Tetragonal ScHfRuIn from first principles

This crystal was built from ScZrRuIn (P4mm) by replacing Zr by Hf.

Method
VASP relaxed the cell in r2SCAN, with PBE PAW potentials (Sc_sv, Ru_pv, In_d, Hf_pv), a 450 eV cutoff, Gaussian smearing of 0.1 eV. That geometry also served for RPA@r2SCAN (VASP). A copy was also relaxed with the hybrid HSE06 (VASP) and PBEsol (GPAW).

Computing times, on virtual CPUs of a shared Intel Xeon server
Method | k-points | One run
r2SCAN (VASP) | 12×12×5 | not given
r2SCAN (GPAW) | 12×12×5 | 2.7 min on 4 CPUs
PBEsol (GPAW) | 12×12×5 | 3.4 min on 2 CPUs
SCAN (VASP) | 12×12×5 | not given
r2SCANh (VASP) | 5×5×2 | not given
HSE06 (VASP) | 5×5×2 | not given
RPA@r2SCAN (VASP) | n/a | not given
PBEsol+DMFT (w2dynamics) | 14×14×6 | not given
One run is the wall time to compute the 4-atom cell from scratch, at fixed geometry with those k-points, plus any analysis of its bands, orbitals and charges, which differs between methods. Semilocal runs correct the energies, forces and stresses of r2SCANh (VASP) and HSE06 (VASP) for a coarse k-mesh, and a single run's time leaves them out. The RPA's time for a cell covers about twenty starts of its program, on the primitive cell and several k-meshes, which count as one run. DMFT's k-points and times are for primitive cells, which can have fewer atoms, and one run covers its bands and all the iterations of its loop.

The RPA's numerical error is about 5 meV per atom in a crystal with a clear gap and 15 in one without, or at times three times that, so it doesn't resolve smaller differences.

Structure
The crystal is tetragonal (P4mm). Its primitive cell in extended XYZ format, in Å:
4
Lattice="3.2303 0 0 0 3.2303 0 0 0 7.3874" pbc="T T T"
Sc 0 0 7.376
Hf 0 0 3.155
Ru 1.615 1.615 1.604
In 1.615 1.615 5.262

Properties
Property | r2SCAN | HSE06 | PBEsol | RPA@r2SCAN
Formation energy (eV/atom) | −0.598 | −0.653 | −0.538 | −0.520
Volume per atom (Å³) | 19.27 | 19.04 | 18.76 | n/a
Highest TO phonon at Γ (cm⁻¹) | n/a | n/a | 254 | n/a

It has no band gap in r2SCAN. It has none in HSE06 either. Dynamical mean-field theory (PBEsol+DMFT in w2dynamics; U = 4.7 eV and J = 0.62 eV on Ru d) describes the paramagnet at 600 K. Such results depend on U and J. The paramagnet is a Fermi liquid. It has a mass enhancement of 1.0 and no large unscreened d moment.

Stability
At 0 K, PBEsol finds no imaginary vibration at the zone centre.